Computed properties of K2CuCl4 (P4/mmm)

This crystal was built from K2PdCl4 (P4/mmm) by replacing Pd by Cu.

The geometry is from r2SCAN (our DFT code, 500 eV cutoff) under symmetry constraints. Single-point runs followed with the hybrid HSE06 (VASP). Values from PBEsol (VASP) and the machine-learned potential PET-OMat-S+D3(BJ) follow a separate relaxation.

Computing times, on virtual CPUs of a shared Intel Xeon (Granite Rapids) server
Method | k-points | One run
r2SCAN (our DFT code) | 4×4×7 | 2.1 min on 2 CPUs
r2SCAN (VASP) | 4×4×7 | not given
PBEsol (VASP) | 4×4×7 | not given
r2SCAN+rVV10 (our DFT code) | 4×4×7 | 82 s on 2 CPUs
HSE06 (VASP) | 2×2×4 | not given
PET-OMat-S+D3(BJ) | n/a | under 1 s on 1 CPU
One run is the wall time to compute the 7-atom cell from scratch, at fixed geometry with those k-points, plus any analysis of its bands, orbitals and charges, which differs between methods.

Bulk K2CuCl4 was computed with parallel spins. At its relaxed geometry under PBEsol, one antiparallel start ends about 25 meV per magnetic atom lower, so the moment, gap and stability given are not the ground state's.

Tetragonal, P4/mmm (No. 123), with a = 7.111 Å, c = 4.054 Å
Cl 4j (0.226, 0.226, 0)
K 2e (0, 1/2, 1/2)
Cu 1a (0, 0, 0)

K has 8 Cl at 3.24 Å; Cu has 4 Cl at 2.27 Å.

Property | Method and value
Band gap (eV) | r2SCAN gives 0.83, HSE06 gives 2.41, PBEsol gives 0.11
Formation energy (eV/atom) | r2SCAN gives −1.614, PBEsol gives −1.385, PET-OMat-S+D3(BJ) gives −1.585
Spin moment per atom (μB) | r2SCAN gives 0.14, HSE06 gives 0.14, PBEsol gives 0.14
Volume per atom (Å³) | r2SCAN gives 29.29, PBEsol gives 28.59, PET-OMat-S+D3(BJ) gives 28.37
Bulk modulus (GPa) | PET-OMat-S+D3(BJ) gives 15

In r2SCAN the valence edge is mainly Cl p and Cu d; the conduction edge is mainly Cu d and Cl p.

At 0 K, PET-OMat-S+D3(BJ) finds no imaginary vibration in a supercell of 14 atoms.